Relaxed structures: YTi2Si2

In YTi2Si2, a fraction x of the Ti atoms was replaced by Cd. Every composition used one cell of 15 atoms with 6 of these sites, and the atoms and the lattice relaxed.

YTiCdSi2 (P3m1), relaxed in PBEsol:
{"group": "P3m1", "cell": {"a": 4.206, "c": 6.739}, "sites": [["Cd", "1b", "1/3", "2/3", 0.6381], ["Si", "1b", "1/3", "2/3", 0.2433], ["Si", "1c", "2/3", "1/3", 0.7501], ["Ti", "1c", "2/3", "1/3", 0.3728], ["Y", "1a", 0, 0, 0.9957]]}
